Relaxed structures: KMnCO3F

In KMnCO3F, one Mn atom in 6 was replaced by Cr or Au. All runs used one cell of 42 atoms, in which the atoms and the lattice relaxed.

KMnCO3F (P-6c2), spin-polarized, not the ground state, relaxed in HSE06:
{"group": "P-6c2", "cell": {"a": 5.161, "c": 8.482}, "sites": [["C", "2d", "1/3", "2/3", 0.25], ["F", "2e", "2/3", "1/3", 0], ["K", "2a", 0, 0, 0], ["Mn", "2f", "2/3", "1/3", 0.25], ["O", "6k", 0.1062, 0.4021, 0.75]]}

KMnCO3F (P-6c2), spin-polarized, not the ground state, relaxed in PBEsol:
{"group": "P-6c2", "cell": {"a": 5.109, "c": 8.432}, "sites": [["C", "2d", "1/3", "2/3", 0.25], ["F", "2e", "2/3", "1/3", 0], ["K", "2a", 0, 0, 0], ["Mn", "2f", "2/3", "1/3", 0.25], ["O", "6k", 0.1023, 0.3971, 0.75]]}

KMnCO3F (P-6c2), spin-polarized, not the ground state, relaxed in r2SCAN+rVV10:
{"group": "P-6c2", "cell": {"a": 5.077, "c": 8.393}, "sites": [["C", "2d", "1/3", "2/3", 0.25], ["F", "2e", "2/3", "1/3", 0], ["K", "2a", 0, 0, 0], ["Mn", "2f", "2/3", "1/3", 0.25], ["O", "6k", 0.1085, 0.3924, 0.75]]}

Cr substituting for Mn in KMnCO3F (P-6c2), 1 in 6, spin-polarized, not the ground state, relaxed in HSE06:
{"group": "P-6", "cell": {"a": 8.967, "c": 8.406}, "sites": [["C", "3j", 0.335, 0.0028, 0], ["C", "3k", 0.0017, 0.3327, 0.5], ["Cr", "1f", "2/3", "1/3", 0.5], ["F", "2g", 0, 0, 0.249], ["F", "2h", "1/3", "2/3", 0.2489], ["F", "2i", "2/3", "1/3", 0.2622], ["K", "6l", 0.0005, 0.6666, 0.2525], ["Mn", "1a", 0, 0, 0], ["Mn", "1b", 0, 0, 0.5], ["Mn", "1c", "1/3", "2/3", 0], ["Mn", "1d", "1/3", "2/3", 0.5], ["Mn", "1e", "2/3", "1/3", 0], ["O", "3j", 0.1607, 0.3972, 0], ["O", "3j", 0.2708, 0.1019, 0], ["O", "3j", 0.4992, 0.0678, 0], ["O", "3k", 0.0652, 0.4963, 0.5], ["O", "3k", 0.1026, 0.2699, 0.5], ["O", "3k", 0.3934, 0.1612, 0.5]]}

Cr substituting for Mn in KMnCO3F (P-6c2), 1 in 6, spin-polarized, not the ground state, relaxed in PBEsol:
{"group": "P-6", "cell": {"a": 8.881, "c": 8.343}, "sites": [["C", "3j", 0.0017, 0.6689, 0], ["C", "3k", 0.3351, 0.3319, 0.5], ["Cr", "1e", "2/3", "1/3", 0], ["F", "2g", 0, 0, 0.2512], ["F", "2h", "1/3", "2/3", 0.2516], ["F", "2i", "2/3", "1/3", 0.2381], ["K", "6l", 0.0004, 0.334, 0.2471], ["Mn", "1a", 0, 0, 0], ["Mn", "1b", 0, 0, 0.5], ["Mn", "1c", "1/3", "2/3", 0], ["Mn", "1d", "1/3", "2/3", 0.5], ["Mn", "1f", "2/3", "1/3", 0.5], ["O", "3j", 0.0669, 0.5674, 0], ["O", "3j", 0.1041, 0.8355, 0], ["O", "3j", 0.3952, 0.2311, 0], ["O", "3k", 0.163, 0.765, 0.5], ["O", "3k", 0.2701, 0.1657, 0.5], ["O", "3k", 0.5024, 0.433, 0.5]]}

Cr substituting for Mn in KMnCO3F (P-6c2), 1 in 6, spin-polarized, not the ground state, relaxed in r2SCAN:
{"group": "P-6", "cell": {"a": 8.891, "c": 8.356}, "sites": [["C", "3j", 0.0012, 0.3318, 0], ["C", "3k", 0.0005, 0.3355, 0.5], ["Cr", "1b", 0, 0, 0.5], ["F", "2g", 0, 0, 0.261], ["F", "2h", "1/3", "2/3", 0.249], ["F", "2i", "2/3", "1/3", 0.2488], ["K", "6l", 0.3338, 0.3331, 0.2522], ["Mn", "1a", 0, 0, 0], ["Mn", "1c", "1/3", "2/3", 0], ["Mn", "1d", "1/3", "2/3", 0.5], ["Mn", "1e", "2/3", "1/3", 0], ["Mn", "1f", "2/3", "1/3", 0.5], ["O", "3j", 0.1662, 0.3934, 0], ["O", "3j", 0.268, 0.1022, 0], ["O", "3j", 0.4957, 0.0612, 0], ["O", "3k", 0.0612, 0.5009, 0.5], ["O", "3k", 0.1048, 0.2751, 0.5], ["O", "3k", 0.3964, 0.1649, 0.5]]}

Cr substituting for Mn in KMnCO3F (P-6c2), 1 in 6, spin-polarized, not the ground state, relaxed in r2SCAN+rVV10:
{"group": "P-6", "cell": {"a": 8.826, "c": 8.315}, "sites": [["C", "3j", 0.0004, 0.6651, 0], ["C", "3k", 0.0012, 0.6692, 0.5], ["Cr", "1a", 0, 0, 0], ["F", "2g", 0, 0, 0.2397], ["F", "2h", "1/3", "2/3", 0.2509], ["F", "2i", "2/3", "1/3", 0.2512], ["K", "6l", 0.3338, 0.0007, 0.248], ["Mn", "1b", 0, 0, 0.5], ["Mn", "1c", "1/3", "2/3", 0], ["Mn", "1d", "1/3", "2/3", 0.5], ["Mn", "1e", "2/3", "1/3", 0], ["Mn", "1f", "2/3", "1/3", 0.5], ["O", "3j", 0.0591, 0.5577, 0], ["O", "3j", 0.1074, 0.8305, 0], ["O", "3j", 0.3943, 0.2286, 0], ["O", "3k", 0.167, 0.7756, 0.5], ["O", "3k", 0.2704, 0.1652, 0.5], ["O", "3k", 0.4966, 0.4376, 0.5]]}

Au substituting for Mn in KMnCO3F (P-6c2), 1 in 6, spin-polarized, not the ground state, relaxed in HSE06:
{"group": "P-6", "cell": {"a": 8.926, "c": 8.714}, "sites": [["Au", "1a", 0, 0, 0], ["C", "3j", 0.3461, 0.0028, 0], ["C", "3k", 0.3291, 0.0033, 0.5], ["F", "2g", 0, 0, 0.2952], ["F", "2h", "1/3", "2/3", 0.2541], ["F", "2i", "2/3", "1/3", 0.2536], ["K", "6l", 0.0018, 0.6708, 0.2426], ["Mn", "1b", 0, 0, 0.5], ["Mn", "1c", "1/3", "2/3", 0], ["Mn", "1d", "1/3", "2/3", 0.5], ["Mn", "1e", "2/3", "1/3", 0], ["Mn", "1f", "2/3", "1/3", 0.5], ["O", "3j", 0.1607, 0.4026, 0], ["O", "3j", 0.2908, 0.1096, 0], ["O", "3j", 0.5102, 0.0616, 0], ["O", "3k", 0.0647, 0.4897, 0.5], ["O", "3k", 0.0958, 0.2586, 0.5], ["O", "3k", 0.3941, 0.167, 0.5]]}

Au substituting for Mn in KMnCO3F (P-6c2), 1 in 6, spin-polarized, not the ground state, relaxed in PBEsol:
{"group": "P-6", "cell": {"a": 8.84, "c": 8.607}, "sites": [["Au", "1e", "2/3", "1/3", 0], ["C", "3j", 0.0102, 0.6796, 0], ["C", "3k", 0.3351, 0.3313, 0.5], ["F", "2g", 0, 0, 0.2526], ["F", "2h", "1/3", "2/3", 0.2533], ["F", "2i", "2/3", "1/3", 0.2892], ["K", "6l", 0.3398, 0.0046, 0.2443], ["Mn", "1a", 0, 0, 0], ["Mn", "1b", 0, 0, 0.5], ["Mn", "1c", "1/3", "2/3", 0], ["Mn", "1d", "1/3", "2/3", 0.5], ["Mn", "1f", "2/3", "1/3", 0.5], ["O", "3j", 0.0703, 0.5734, 0], ["O", "3j", 0.1171, 0.8465, 0], ["O", "3j", 0.3763, 0.2215, 0], ["O", "3k", 0.1632, 0.7645, 0.5], ["O", "3k", 0.2698, 0.1646, 0.5], ["O", "3k", 0.5035, 0.4332, 0.5]]}

Au substituting for Mn in KMnCO3F (P-6c2), 1 in 6, spin-polarized, not the ground state, relaxed in r2SCAN:
{"group": "P-6", "cell": {"a": 8.855, "c": 8.613}, "sites": [["Au", "1a", 0, 0, 0], ["C", "3j", 0.3461, 0.0025, 0], ["C", "3k", 0.3301, 0.0032, 0.5], ["F", "2g", 0, 0, 0.2901], ["F", "2h", "1/3", "2/3", 0.2537], ["F", "2i", "2/3", "1/3", 0.253], ["K", "6l", 0.0023, 0.6718, 0.2443], ["Mn", "1b", 0, 0, 0.5], ["Mn", "1c", "1/3", "2/3", 0], ["Mn", "1d", "1/3", "2/3", 0.5], ["Mn", "1e", "2/3", "1/3", 0], ["Mn", "1f", "2/3", "1/3", 0.5], ["O", "3j", 0.1623, 0.3998, 0], ["O", "3j", 0.294, 0.1139, 0], ["O", "3j", 0.5114, 0.0586, 0], ["O", "3k", 0.0617, 0.4926, 0.5], ["O", "3k", 0.1006, 0.263, 0.5], ["O", "3k", 0.3921, 0.1684, 0.5]]}

Au substituting for Mn in KMnCO3F (P-6c2), 1 in 6, spin-polarized, not the ground state, relaxed in r2SCAN+rVV10:
{"group": "P-6", "cell": {"a": 8.794, "c": 8.553}, "sites": [["Au", "1a", 0, 0, 0], ["C", "3j", 0.0022, 0.6565, 0], ["C", "3k", 0.0032, 0.6728, 0.5], ["F", "2g", 0, 0, 0.2886], ["F", "2h", "1/3", "2/3", 0.2527], ["F", "2i", "2/3", "1/3", 0.2535], ["K", "6l", 0.3305, 0.0025, 0.2449], ["Mn", "1b", 0, 0, 0.5], ["Mn", "1c", "1/3", "2/3", 0], ["Mn", "1d", "1/3", "2/3", 0.5], ["Mn", "1e", "2/3", "1/3", 0], ["Mn", "1f", "2/3", "1/3", 0.5], ["O", "3j", 0.0564, 0.5448, 0], ["O", "3j", 0.1162, 0.8206, 0], ["O", "3j", 0.3977, 0.2345, 0], ["O", "3k", 0.1691, 0.779, 0.5], ["O", "3k", 0.2653, 0.162, 0.5], ["O", "3k", 0.4937, 0.4342, 0.5]]}
